Relaxed structures: MnAg3Se4

In MnAg3Se4, the spins of the Mn atoms were started parallel, alternating in sign from one plane of Mn to the next, or absent. Indices refer to the conventional cell of the ordered crystal (I-42m). On the cubic axes of the simpler crystal in which Mn and Ag aren't told apart, (001) is of the type {100}, (110) is of the type {110} and (101) is of the type {210}. The atoms, the lattice and the sizes of the moments relaxed in each state.

MnAg3Se4 (I-42m), spins alternating (001) planes, relaxed in PBEsol (VASP):
{"group": "I-42m", "cell": {"a": 5.919, "c": 10.845}, "sites": [["Ag", "2a", 0, 0, 0], ["Ag", "4d", 0, 0.5, 0.25], ["Mn", "2b", 0, 0, 0.5], ["Se", "8i", 0.2274, 0.2274, 0.3865]]}

MnAg3Se4 (started in I-42m), spins alternating (110) planes, relaxed in PBEsol (VASP):
{"group": "Fmm2", "cell": {"a": 8.236, "b": 8.283, "c": 11.14}, "sites": [["Ag", "4a", 0, 0, 0.0013], ["Ag", "8b", 0.25, 0.25, 0.2496], ["Mn", "4a", 0, 0, 0.4979], ["Se", "8c", 0, 0.2273, 0.3864], ["Se", "8d", 0.224, 0, 0.6144]]}

MnAg3Se4 (started in I-42m), spins alternating (101) planes, relaxed in PBEsol (VASP):
{"group": "C2", "cell": {"a": 12.446, "b": 5.905, "c": 5.842, "beta": 117.77}, "sites": [["Ag", "2a", 0, 0.0038, 0], ["Ag", "4c", 0.2497, 0.9974, 0.7478], ["Mn", "2b", 0, 0.4991, 0.5], ["Se", "4c", 0.1128, 0.7272, 0.3861], ["Se", "4c", 0.1154, 0.2739, 0.8398]]}

MnAg3Se4 (I-42m), no spin, relaxed in PBEsol (VASP):
{"group": "I-42m", "cell": {"a": 5.851, "c": 10.964}, "sites": [["Ag", "2a", 0, 0, 0], ["Ag", "4d", 0, 0.5, 0.25], ["Mn", "2b", 0, 0, 0.5], ["Se", "8i", 0.2234, 0.2234, 0.6122]]}
